Tetragonal Y5Cu4Ga from first principles

The starting structure is a calculated one from the Alexandria database (agm003639931).

r2SCAN: meta-GGA DFT (VASP), gave the structure
PBEsol: plane-wave DFT (VASP), relaxed for itself
PET-MAD-S 1.6: machine-learned potential, relaxed for itself
vdW-DF3-opt1: plane-wave DFT (Quantum ESPRESSO), at the r2SCAN geometry

Computing times, on virtual CPUs of a shared AMD EPYC server
Method | k-points | One run
r2SCAN (VASP) | 9×9×2 | not given
r2SCAN (GPAW) | 9×9×2 | 2.8 min on 8 CPUs
PBEsol (VASP) | 9×9×2 | not given
vdW-DF3-opt1 (Quantum ESPRESSO) | 9×9×2 | not given
PET-MAD-S 1.6 | n/a | under 1 s on 1 CPU
One run is the wall time to compute the 10-atom cell from scratch, at fixed geometry with those k-points, plus any analysis of its bands, orbitals and charges, which differs between methods.

vdW-DF3-opt1 is a nonlocal van der Waals functional of the third generation, whose exchange and kernel were fitted together to molecular dimers. The density of states is a broadened average over interpolated bands, and can be 20% or more from the value at the Fermi level itself.

data_Y5Cu4Ga
_symmetry_space_group_name_H-M 'P4/mmm'
_symmetry_Int_Tables_number 123
_cell_length_a 3.484
_cell_length_b 3.484
_cell_length_c 17.458
_cell_angle_alpha 90
_cell_angle_beta 90
_cell_angle_gamma 90
loop_
_atom_site_label
_atom_site_fract_x
_atom_site_fract_y
_atom_site_fract_z
Cu1 0.5 0.5 0.0979
Cu2 0.5 0.5 0.2956
Ga1 0.5 0.5 0.5
Y1 0 0 0
Y2 0 0 0.1975
Y3 0 0 0.3946

Method | Formation energy (eV/atom) | Volume per atom (Å³) | Bulk modulus (GPa) | Density of states at E_F (states/eV per atom)
r2SCAN | −0.333 | 21.19 | n/a | 0.57
PBEsol | −0.308 | 20.45 | n/a | 0.61
PET-MAD-S 1.6 | −0.318 | 21.15 | 68 | n/a
vdW-DF3-opt1 | n/a | n/a | n/a | 0.63

It has no band gap in r2SCAN.

At 0 K, PET-MAD-S 1.6 finds it unstable, with imaginary vibration in a supercell of 40 atoms (down to 37i cm⁻¹).